Crystal record: ZrTaSi4 (P2)

ZrTaSi4 was derived from ZrMoSi4 (P2; itself made from TaSi2 by substitution) by replacing Mo by Ta.

The geometry is from r2SCAN (VASP, 500 eV cutoff) under symmetry constraints. Values from PBEsol (VASP) and the machine-learned potential MACE-MPA-0 follow a separate relaxation.

Computing times, on virtual CPUs of a shared Intel Xeon server
Method | k-points | One run
r2SCAN (VASP) | 7×5×4 | not given
r2SCAN (GPAW) | 7×5×4 | 9.2 min on 8 CPUs
PBEsol (VASP) | 7×5×4 | not given
LAK (VASP) | 7×5×4 | not given
MACE-MPA-0 | n/a | under 1 s on 1 CPU
One run is the wall time to compute the 18-atom cell from scratch, at fixed geometry with those k-points, plus any analysis of its bands, orbitals and charges, which differs between methods.

The density of states is a broadened average over interpolated bands, and can be 20% or more from the value at the Fermi level itself.

Method | Formation energy (eV/atom) | Volume per atom (Å³) | Bulk modulus (GPa) | Density of states within 0.4 eV of E_F (states/eV per atom)
r2SCAN | −0.473 | 15.42 | n/a | 0.24
PBEsol | −0.616 | 15.21 | n/a | 0.25
MACE-MPA-0 | −0.479 | 15.28 | 192 | n/a

It has no band gap in r2SCAN, and the states at the Fermi level are mainly Ta d, Zr d and Si p.

At 0 K, MACE-MPA-0 finds no imaginary vibration in a supercell of 72 atoms.

{"space_group": "P2 (No. 3)", "abc_angstrom": [4.881, 6.719, 8.463], "angles": [90, 90.43, 90], "sites": [["Si", "2e", 0.2583, 0.9959, 0.5785], ["Si", "2e", 0.2326, 0.327, 0.0778], ["Si", "2e", 0.4974, 0.6707, 0.3435], ["Si", "2e", 0.7591, 0.9998, 0.0802], ["Si", "2e", 0.267, 0.3342, 0.4217], ["Si", "2e", 0.0017, 0.6723, 0.1639], ["Zr", "1c", 0.5, 0.6663, 0], ["Zr", "2e", 0.2491, 0.3334, 0.7489], ["Ta", "2e", 0.2512, 0.0001, 0.251], ["Ta", "1b", 0, 0.6668, 0.5]]}